Relaxed structures: IrNi

In IrNi, one Ni atom in 16 was replaced by Cu, Pt or Au. All runs used one cell of 32 atoms, in which the atoms and the lattice relaxed.

IrNi (R-3m), relaxed in r2SCAN+rVV10:
{"group": "R-3m", "cell": {"a": 2.645, "c": 12.323}, "sites": [["Ir", "3b", 0, 0, 0.5], ["Ni", "3a", 0, 0, 0]]}

Cu substituting for Ni in IrNi (R-3m), 1 in 16, relaxed in r2SCAN:
{"group": "R-3m", "cell": {"a": 10.62, "c": 12.384}, "sites": [["Cu", "3a", 0, 0, 0], ["Ir", "3b", 0, 0, 0.5], ["Ir", "9d", 0, 0.5, 0.5], ["Ir", "18g", 0, 0.25, 0.5], ["Ir", "18h", 0.0838, 0.1676, 0.1691], ["Ni", "9e", 0, 0.5, 0], ["Ni", "18f", 0, 0.2496, 0], ["Ni", "18h", 0.0837, 0.1673, 0.6663]]}

Cu substituting for Ni in IrNi (R-3m), 1 in 16, relaxed in PBEsol:
{"group": "R-3m", "cell": {"a": 10.568, "c": 12.368}, "sites": [["Cu", "3a", 0, 0, 0], ["Ir", "3b", 0, 0, 0.5], ["Ir", "9d", 0, 0.5, 0.5], ["Ir", "18g", 0, 0.25, 0.5], ["Ir", "18h", 0.0837, 0.1674, 0.1688], ["Ni", "9e", 0, 0.5, 0], ["Ni", "18f", 0, 0.2501, 0], ["Ni", "18h", 0.0836, 0.1672, 0.6663]]}

Cu substituting for Ni in IrNi (R-3m), 1 in 16, relaxed in r2SCAN+rVV10:
{"group": "R-3m", "cell": {"a": 10.588, "c": 12.34}, "sites": [["Cu", "3a", 0, 0, 0], ["Ir", "3b", 0, 0, 0.5], ["Ir", "9d", 0, 0.5, 0.5], ["Ir", "18g", 0, 0.25, 0.5], ["Ir", "18h", 0.0838, 0.1676, 0.169], ["Ni", "9e", 0, 0.5, 0], ["Ni", "18f", 0, 0.2496, 0], ["Ni", "18h", 0.0837, 0.1673, 0.6663]]}

Pt substituting for Ni in IrNi (R-3m), 1 in 16, relaxed in r2SCAN:
{"group": "R-3m", "cell": {"a": 10.63, "c": 12.468}, "sites": [["Ir", "3b", 0, 0, 0.5], ["Ir", "9d", 0, 0.5, 0.5], ["Ir", "18g", 0, 0.2498, 0.5], ["Ir", "18h", 0.0843, 0.1686, 0.1713], ["Ni", "9e", 0, 0.5, 0], ["Ni", "18f", 0, 0.2512, 0], ["Ni", "18h", 0.0838, 0.1677, 0.6658], ["Pt", "3a", 0, 0, 0]]}

Pt substituting for Ni in IrNi (R-3m), 1 in 16, relaxed in PBEsol:
{"group": "R-3m", "cell": {"a": 10.58, "c": 12.449}, "sites": [["Ir", "3b", 0, 0, 0.5], ["Ir", "9d", 0, 0.5, 0.5], ["Ir", "18g", 0, 0.2497, 0.5], ["Ir", "18h", 0.0843, 0.1686, 0.1708], ["Ni", "9e", 0, 0.5, 0], ["Ni", "18f", 0, 0.2515, 0], ["Ni", "18h", 0.0836, 0.1673, 0.6659], ["Pt", "3a", 0, 0, 0]]}

Pt substituting for Ni in IrNi (R-3m), 1 in 16, relaxed in r2SCAN+rVV10:
{"group": "R-3m", "cell": {"a": 10.598, "c": 12.426}, "sites": [["Ir", "3b", 0, 0, 0.5], ["Ir", "9d", 0, 0.5, 0.5], ["Ir", "18g", 0, 0.2498, 0.5], ["Ir", "18h", 0.0843, 0.1686, 0.1713], ["Ni", "9e", 0, 0.5, 0], ["Ni", "18f", 0, 0.2512, 0], ["Ni", "18h", 0.0838, 0.1677, 0.6658], ["Pt", "3a", 0, 0, 0]]}

Au substituting for Ni in IrNi (R-3m), 1 in 16, relaxed in r2SCAN:
{"group": "R-3m", "cell": {"a": 10.642, "c": 12.495}, "sites": [["Au", "3a", 0, 0, 0], ["Ir", "3b", 0, 0, 0.5], ["Ir", "9d", 0, 0.5, 0.5], ["Ir", "18g", 0, 0.2497, 0.5], ["Ir", "18h", 0.0848, 0.1696, 0.174], ["Ni", "9e", 0, 0.5, 0], ["Ni", "18f", 0, 0.2533, 0], ["Ni", "18h", 0.0841, 0.1682, 0.6652]]}

Au substituting for Ni in IrNi (R-3m), 1 in 16, relaxed in PBEsol:
{"group": "R-3m", "cell": {"a": 10.59, "c": 12.474}, "sites": [["Au", "3a", 0, 0, 0], ["Ir", "3b", 0, 0, 0.5], ["Ir", "9d", 0, 0.5, 0.5], ["Ir", "18g", 0, 0.2497, 0.5], ["Ir", "18h", 0.0847, 0.1695, 0.1733], ["Ni", "9e", 0, 0.5, 0], ["Ni", "18f", 0, 0.2537, 0], ["Ni", "18h", 0.0839, 0.1677, 0.6653]]}

Au substituting for Ni in IrNi (R-3m), 1 in 16, relaxed in r2SCAN+rVV10:
{"group": "R-3m", "cell": {"a": 10.609, "c": 12.45}, "sites": [["Au", "3a", 0, 0, 0], ["Ir", "3b", 0, 0, 0.5], ["Ir", "9d", 0, 0.5, 0.5], ["Ir", "18g", 0, 0.2497, 0.5], ["Ir", "18h", 0.0848, 0.1695, 0.1739], ["Ni", "9e", 0, 0.5, 0], ["Ni", "18f", 0, 0.2533, 0], ["Ni", "18h", 0.0841, 0.1682, 0.6652]]}
